Relaxed structures: Ni2P2O7

Biaxial strain was applied to Ni2P2O7 in the (001) plane. Positive strain is tensile. The atoms and the rest of the lattice relaxed, so that the only stress is the imposed one.

Ni2P2O7 (P21/c), spin-polarized, not the ground state, relaxed in PBEsol (VASP):
{"group": "P2_1/c", "cell": {"a": 4.45, "b": 9.821, "c": 5.179, "beta": 97.15}, "sites": [["Ni", "4e", 0.0976, 0.1569, 0.9213], ["O", "2d", 0.5, 0, 0.5], ["O", "4e", 0.114, 0.6791, 0.9603], ["O", "4e", 0.2132, 0.5426, 0.3782], ["O", "4e", 0.3817, 0.208, 0.239], ["P", "4e", 0.3563, 0.6131, 0.1581]]}

Ni2P2O7 (P21/c), -2% biaxial strain in the (001) plane, spin-polarized, not the ground state, relaxed in PBEsol (VASP):
{"group": "P2_1/c", "cell": {"a": 4.361, "b": 9.624, "c": 5.292, "beta": 97.13}, "sites": [["Ni", "4e", 0.1058, 0.1575, 0.9243], ["O", "2d", 0.5, 0, 0.5], ["O", "4e", 0.1019, 0.6769, 0.9593], ["O", "4e", 0.2111, 0.5427, 0.3744], ["O", "4e", 0.3882, 0.2125, 0.2422], ["P", "4e", 0.3503, 0.6134, 0.1552]]}

Ni2P2O7 (P21/c), -1% biaxial strain in the (001) plane, spin-polarized, not the ground state, relaxed in PBEsol (VASP):
{"group": "P2_1/c", "cell": {"a": 4.405, "b": 9.723, "c": 5.234, "beta": 97.14}, "sites": [["Ni", "4e", 0.1018, 0.1573, 0.9225], ["O", "2d", 0.5, 0, 0.5], ["O", "4e", 0.1081, 0.6781, 0.9599], ["O", "4e", 0.2123, 0.5426, 0.3764], ["O", "4e", 0.3848, 0.2102, 0.2405], ["P", "4e", 0.3534, 0.6133, 0.1568]]}

Ni2P2O7 (P21/c), +1% biaxial strain in the (001) plane, spin-polarized, not the ground state, relaxed in PBEsol (VASP):
{"group": "P2_1/c", "cell": {"a": 4.494, "b": 9.919, "c": 5.128, "beta": 97.18}, "sites": [["Ni", "4e", 0.0931, 0.1565, 0.9208], ["O", "2d", 0.5, 0, 0.5], ["O", "4e", 0.1197, 0.68, 0.9604], ["O", "4e", 0.2138, 0.5427, 0.3797], ["O", "4e", 0.3792, 0.2057, 0.2375], ["P", "4e", 0.359, 0.6129, 0.1594]]}

Ni2P2O7 (P21/c), +2% biaxial strain in the (001) plane, spin-polarized, not the ground state, relaxed in PBEsol (VASP):
{"group": "P2_1/c", "cell": {"a": 4.539, "b": 10.017, "c": 5.077, "beta": 97.27}, "sites": [["Ni", "4e", 0.0884, 0.1559, 0.9204], ["O", "2d", 0.5, 0, 0.5], ["O", "4e", 0.125, 0.6807, 0.9604], ["O", "4e", 0.2143, 0.5427, 0.3812], ["O", "4e", 0.3771, 0.2035, 0.2356], ["P", "4e", 0.3615, 0.6125, 0.1606]]}

Ni2P2O7 (P21/c), +2% biaxial strain in the (001) plane, other dimensions held, spin-polarized, not the ground state, relaxed in PBEsol (VASP):
{"group": "P2_1/c", "cell": {"a": 4.539, "b": 10.017, "c": 5.181, "beta": 97.29}, "sites": [["Ni", "4e", 0.0892, 0.1567, 0.9204], ["O", "2d", 0.5, 0, 0.5], ["O", "4e", 0.1261, 0.6813, 0.9624], ["O", "4e", 0.2124, 0.5417, 0.3748], ["O", "4e", 0.3768, 0.2025, 0.235], ["P", "4e", 0.361, 0.612, 0.1596]]}
